SnReSSe3 (Pm)

SnReSSe3 was built from SnMoSSe3 (Pm; itself made from SnSe2 by substitution) by replacing Mo by Re.

r2SCAN+rVV10: meta-GGA DFT (our DFT code), gave the structure
HSE06: hybrid DFT (our DFT code), at the r2SCAN+rVV10 geometry
rVV10: plane-wave DFT (our DFT code), relaxed for itself

Computing times, on virtual CPUs of a shared AMD EPYC server
Method | k-points | One run
r2SCAN+rVV10 (our DFT code) | 6×10×5 | 2.5 min on 2 CPUs
r2SCAN+rVV10 (VASP) | 6×10×5 | not given
rVV10 (our DFT code) | 6×10×5 | 2.8 min on 1 CPU
MS-PBEl (VASP) | 6×10×5 | not given
r2SCAN+SOC (VASP) | 6×10×5 | not given
r2SCAN+rVV10 (VASP, second run) | 6×10×5 | not given
HSE06 (our DFT code) | 5×8×4 | 6 min on 6 CPUs
One run is the wall time to compute the 6-atom cell from scratch, at fixed geometry with those k-points, plus any analysis of its bands, orbitals and charges, which differs between methods.

A machine-learned potential finds that this structure, once disturbed, distorts and gains at least 43 meV per atom. r2SCAN+rVV10 tends to overstate a metal's moments. The formation energy's elemental references include the S8 molecule. HSE06 tends to make a metal's bands too wide and its moments too large, so a GGA is often nearer to measurement. The density of states is a broadened average over interpolated bands, and can be 20% or more from the value at the Fermi level itself. Bulk SnReSSe3 was computed with parallel spins. At its relaxed geometry under rVV10, the lower of two antiparallel starts ends within 15 meV per magnetic atom, so the true order is left open. That test may not hold for r2SCAN+rVV10, which finds much larger moments.

The crystal is monoclinic (Pm). Its primitive cell in extended XYZ format, in Å:
6
Lattice="5.6673 0 -0.0703 0 3.6404 0 -0.0472 0 6.651" pbc="T T T"
S 4.264 1.82 1.285
Se 1.436 1.82 5.317
Se 4.189 0 4.242
Se 1.434 0 2.28
Re 0.01 1.82 3.317
Sn 5.551 0 -0.026

Formation energy (eV/atom): r2SCAN+rVV10 gives −0.303, rVV10 gives −0.220
Spin moment per atom (μB): r2SCAN+rVV10 gives 0.27, HSE06 gives 0.35, rVV10 gives 0.17
Volume per atom (Å³): r2SCAN+rVV10 gives 22.87, rVV10 gives 23.87
Density of states at E_F (states/eV per atom): r2SCAN+rVV10 gives 0.46, HSE06 gives 0.32, rVV10 gives 0.49

It has no band gap in r2SCAN+rVV10, and the states at the Fermi level are mainly Re d and Se p. It has none in HSE06 either.